Relaxed structures: InBAsSb

In InBAsSb, every In atom was replaced by Al or Ga. Each began in the structure of InBAsSb, and the atoms and the lattice relaxed within its symmetry.

InBAsSb (R3m), relaxed in PBE (VASP):
{"group": "R3m", "cell": {"a": 4.026, "c": 20.347}, "sites": [["As", "3a", 0, 0, 0.9836], ["B", "3a", 0, 0, 0.8812], ["In", "3a", 0, 0, 0.3726], ["Sb", "3a", 0, 0, 0.5126]]}

GaBAsSb (R3m), held on the lattice of InBAsSb, relaxed in PBE (VASP):
{"group": "R3m", "cell": {"a": 4.027, "c": 20.346}, "sites": [["As", "3a", 0, 0, 0.9884], ["B", "3a", 0, 0, 0.8823], ["Ga", "3a", 0, 0, 0.3693], ["Sb", "3a", 0, 0, 0.5099]]}
